Relaxed structures: HfWSi

In HfWSi, one W atom in 8 was replaced by Cr or Re. All runs used one cell of 24 atoms, in which the atoms and the lattice relaxed.

HfWSi (Pnma), relaxed in HSE03:
{"group": "Pnma", "cell": {"a": 6.903, "b": 3.507, "c": 8.153}, "sites": [["Hf", "4c", 0.0421, 0.25, 0.1666], ["Si", "4c", 0.2434, 0.75, 0.3597], ["W", "4c", 0.133, 0.25, 0.56]]}

Cr substituting for W in HfWSi (Pnma), 1 in 8, relaxed in r2SCAN:
24
Lattice="0 -6.9915 0 6.8794 -3.4957 -0.0102 -0.0121 -3.4957 8.1175" pbc="T T T"
Cr 4.337 -6.118 0.476
W 4.352 -2.622 0.48
Si 1.772 -6.118 1.133
Si 1.758 -2.622 1.118
Hf 6.581 -7.861 1.334
Hf 6.581 -4.374 1.334
Hf 3.147 -7.864 2.693
Hf 3.147 -4.371 2.693
Si 5.198 -9.613 2.908
Si 5.182 -6.118 2.872
W 0.913 -6.118 3.564
W 0.901 -2.622 3.558
W 5.95 -11.367 4.54
W 5.95 -7.859 4.54
Si 1.67 -7.869 5.198
Si 1.67 -4.367 5.198
Hf 3.717 -9.613 5.408
Hf 3.737 -6.118 5.417
Hf 0.255 -9.613 6.769
Hf 0.305 -6.118 6.764
Si 5.103 -11.312 7.011
Si 5.103 -7.915 7.011
W 2.539 -11.337 7.633
W 2.539 -7.89 7.633

Cr substituting for W in HfWSi (Pnma), 1 in 8, relaxed in PBEsol:
24
Lattice="0 -6.9413 0 6.8549 -3.4707 -0.01 -0.0119 -3.4707 8.0877" pbc="T T T"
Cr 4.315 -6.074 0.474
W 4.335 -2.603 0.483
Si 1.771 -6.074 1.133
Si 1.75 -2.603 1.116
Hf 6.561 -7.808 1.328
Hf 6.561 -4.339 1.328
Hf 3.136 -7.809 2.687
Hf 3.136 -4.339 2.687
Si 5.16 -6.074 2.848
Si 5.178 -9.544 2.898
W 0.906 -6.074 3.548
W 0.894 -2.603 3.542
W 5.929 -11.288 4.527
W 5.929 -7.8 4.527
Si 1.666 -7.812 5.181
Si 1.666 -4.335 5.181
Hf 3.705 -9.544 5.386
Hf 3.723 -6.074 5.396
Hf 0.254 -9.544 6.747
Hf 0.302 -6.074 6.742
Si 5.087 -11.229 6.985
Si 5.087 -7.86 6.985
W 2.532 -11.256 7.601
W 2.532 -7.833 7.601

Cr substituting for W in HfWSi (Pnma), 1 in 8, relaxed in HSE03:
24
Lattice="0 -6.9918 0 6.8855 -3.4959 -0.0117 -0.0139 -3.4959 8.1161" pbc="T T T"
Cr 4.343 -6.118 0.476
W 4.353 -2.622 0.473
Si 1.759 -6.118 1.131
Si 1.758 -2.622 1.114
Hf 6.575 -7.855 1.331
Hf 6.575 -4.381 1.331
Hf 3.148 -7.862 2.688
Hf 3.148 -4.373 2.688
Si 5.205 -9.614 2.903
Si 5.192 -6.118 2.886
W 0.914 -6.118 3.566
W 0.902 -2.622 3.559
W 5.959 -11.364 4.538
W 5.959 -7.864 4.538
Si 1.669 -7.87 5.198
Si 1.669 -4.366 5.198
Hf 3.717 -9.614 5.398
Hf 3.741 -6.118 5.415
Hf 0.253 -9.614 6.768
Hf 0.315 -6.118 6.76
Si 5.107 -11.308 7.01
Si 5.107 -7.92 7.01
W 2.547 -11.334 7.636
W 2.547 -7.894 7.636

Cr substituting for W in HfWSi (Pnma), 1 in 8, relaxed in HSE06:
24
Lattice="0 -6.9854 0 6.8839 -3.4927 -0.0118 -0.014 -3.4927 8.1126" pbc="T T T"
Cr 4.344 -6.112 0.477
W 4.353 -2.62 0.473
Si 1.758 -6.112 1.129
Si 1.758 -2.62 1.113
Hf 6.572 -7.847 1.33
Hf 6.572 -4.377 1.33
Hf 3.147 -7.855 2.685
Hf 3.147 -4.369 2.685
Si 5.204 -9.605 2.902
Si 5.192 -6.112 2.887
W 0.916 -6.112 3.564
W 0.903 -2.62 3.557
W 5.956 -11.353 4.537
W 5.956 -7.857 4.537
Si 1.668 -7.863 5.195
Si 1.668 -4.362 5.195
Hf 3.716 -9.605 5.395
Hf 3.741 -6.112 5.413
Hf 0.253 -9.605 6.765
Hf 0.317 -6.112 6.757
Si 5.105 -11.297 7.008
Si 5.105 -7.913 7.008
W 2.545 -11.324 7.632
W 2.545 -7.886 7.632

Re substituting for W in HfWSi (Pnma), 1 in 8, relaxed in r2SCAN:
24
Lattice="0 -6.9888 0 6.9084 -3.4944 0.0052 0.0062 -3.4944 8.131" pbc="T T T"
Re 4.402 -6.115 0.502
W 4.374 -2.621 0.502
Si 1.789 -6.115 1.13
Si 1.771 -2.621 1.142
Hf 6.624 -7.865 1.358
Hf 6.624 -4.366 1.358
Hf 3.166 -7.861 2.708
Hf 3.166 -4.369 2.708
Si 5.223 -9.61 2.932
Si 5.217 -6.115 2.919
W 0.925 -6.115 3.567
W 0.914 -2.621 3.573
W 5.986 -11.357 4.56
W 5.986 -7.862 4.56
Si 1.686 -7.862 5.204
Si 1.686 -4.368 5.204
Hf 3.74 -9.61 5.439
Hf 3.75 -6.115 5.425
Hf 0.285 -9.61 6.781
Hf 0.305 -6.115 6.779
Si 5.142 -11.344 7.007
Si 5.142 -7.876 7.007
W 2.538 -11.364 7.636
W 2.538 -7.855 7.636

Re substituting for W in HfWSi (Pnma), 1 in 8, relaxed in PBEsol:
24
Lattice="0 -6.938 0 6.885 -3.469 0.0055 0.0066 -3.469 8.1044" pbc="T T T"
Re 4.383 -6.071 0.503
W 4.357 -2.602 0.504
Si 1.781 -6.071 1.129
Si 1.763 -2.602 1.14
Hf 6.601 -7.808 1.351
Hf 6.601 -4.334 1.351
Hf 3.156 -7.804 2.701
Hf 3.156 -4.338 2.701
Si 5.204 -9.54 2.921
Si 5.199 -6.071 2.906
W 0.919 -6.071 3.553
W 0.909 -2.602 3.558
W 5.968 -11.275 4.549
W 5.968 -7.804 4.549
Si 1.682 -7.805 5.189
Si 1.682 -4.337 5.189
Hf 3.727 -9.54 5.419
Hf 3.737 -6.071 5.406
Hf 0.285 -9.54 6.762
Hf 0.303 -6.071 6.76
Si 5.126 -11.262 6.982
Si 5.126 -7.818 6.982
W 2.532 -11.281 7.607
W 2.532 -7.798 7.607

Re substituting for W in HfWSi (Pnma), 1 in 8, relaxed in HSE03:
24
Lattice="0 -6.9904 0 6.9113 -3.4952 0.0051 0.006 -3.4952 8.1287" pbc="T T T"
Re 4.403 -6.117 0.5
W 4.374 -2.621 0.498
Si 1.789 -6.117 1.13
Si 1.774 -2.621 1.142
Hf 6.624 -7.866 1.356
Hf 6.624 -4.368 1.356
Hf 3.165 -7.862 2.707
Hf 3.165 -4.371 2.707
Si 5.227 -9.612 2.93
Si 5.22 -6.117 2.919
W 0.924 -6.117 3.57
W 0.912 -2.621 3.574
W 5.99 -11.359 4.555
W 5.99 -7.865 4.555
Si 1.686 -7.865 5.203
Si 1.686 -4.369 5.203
Hf 3.743 -9.612 5.437
Hf 3.753 -6.117 5.423
Hf 0.285 -9.612 6.78
Hf 0.309 -6.117 6.778
Si 5.142 -11.345 7.004
Si 5.142 -7.879 7.004
W 2.541 -11.367 7.637
W 2.541 -7.857 7.637

Re substituting for W in HfWSi (Pnma), 1 in 8, relaxed in HSE06:
24
Lattice="0 -6.9838 0 6.9098 -3.4919 0.0051 0.006 -3.4919 8.1252" pbc="T T T"
Re 4.403 -6.111 0.501
W 4.374 -2.619 0.499
Si 1.789 -6.111 1.128
Si 1.774 -2.619 1.141
Hf 6.622 -7.858 1.356
Hf 6.622 -4.363 1.356
Hf 3.163 -7.855 2.705
Hf 3.163 -4.367 2.705
Si 5.225 -9.603 2.93
Si 5.218 -6.111 2.919
W 0.924 -6.111 3.568
W 0.912 -2.619 3.572
W 5.988 -11.348 4.553
W 5.988 -7.857 4.553
Si 1.685 -7.857 5.2
Si 1.685 -4.364 5.2
Hf 3.743 -9.603 5.435
Hf 3.753 -6.111 5.421
Hf 0.285 -9.603 6.777
Hf 0.31 -6.111 6.775
Si 5.141 -11.334 7.002
Si 5.141 -7.871 7.002
W 2.539 -11.356 7.633
W 2.539 -7.85 7.633
